Relaxed structures: SnCSi2O8

Biaxial strain was applied to SnCSi2O8 in the (001) plane. Positive strain is tensile. The atoms and the rest of the lattice relaxed, so that the only stress is the imposed one.

SnCSi2O8 (C2), -0.75% biaxial strain in the (001) plane, relaxed in PBE (VASP):
{"group": "C2", "cell": {"a": 6.52, "b": 6.479, "c": 7.158, "beta": 90.22}, "sites": [["C", "2a", 0, 0.1743, 0], ["O", "4c", 0.0191, 0.6941, 0.7579], ["O", "4c", 0.04, 0.2937, 0.8414], ["O", "4c", 0.1675, 0.0467, 0.0358], ["O", "4c", 0.23, 0.9805, 0.4245], ["Si", "4c", 0.1773, 0.5004, 0.7894], ["Sn", "2b", 0, 0.7948, 0.5]]}

SnCSi2O8 (C2), -1.5% biaxial strain in the (001) plane, relaxed in PBE (VASP):
{"group": "C2", "cell": {"a": 6.471, "b": 6.43, "c": 7.189, "beta": 90.24}, "sites": [["C", "2a", 0, 0.1729, 0], ["O", "4c", 0.0174, 0.6964, 0.7583], ["O", "4c", 0.0378, 0.2927, 0.8413], ["O", "4c", 0.1692, 0.0449, 0.0344], ["O", "4c", 0.2314, 0.9822, 0.4241], ["Si", "4c", 0.1762, 0.5007, 0.7896], ["Sn", "2b", 0, 0.7935, 0.5]]}

SnCSi2O8 (C2), -2.25% biaxial strain in the (001) plane, relaxed in PBE (VASP):
{"group": "C2", "cell": {"a": 6.421, "b": 6.381, "c": 7.222, "beta": 90.25}, "sites": [["C", "2a", 0, 0.1715, 0], ["O", "4c", 0.0158, 0.6987, 0.7587], ["O", "4c", 0.0356, 0.2917, 0.8412], ["O", "4c", 0.1709, 0.0431, 0.0331], ["O", "4c", 0.2329, 0.9837, 0.4239], ["Si", "4c", 0.1753, 0.501, 0.7899], ["Sn", "2b", 0, 0.7921, 0.5]]}

SnCSi2O8 (C2), -2.25% biaxial strain in the (001) plane, other dimensions held, relaxed in PBE (VASP):
{"group": "C2", "cell": {"a": 6.421, "b": 6.381, "c": 7.129, "beta": 90.2}, "sites": [["C", "2a", 0, 0.1699, 0], ["O", "4c", 0.0139, 0.6987, 0.7611], ["O", "4c", 0.0344, 0.2905, 0.8392], ["O", "4c", 0.1712, 0.0416, 0.0318], ["O", "4c", 0.234, 0.9859, 0.4261], ["Si", "4c", 0.1735, 0.501, 0.79], ["Sn", "2b", 0, 0.7947, 0.5]]}
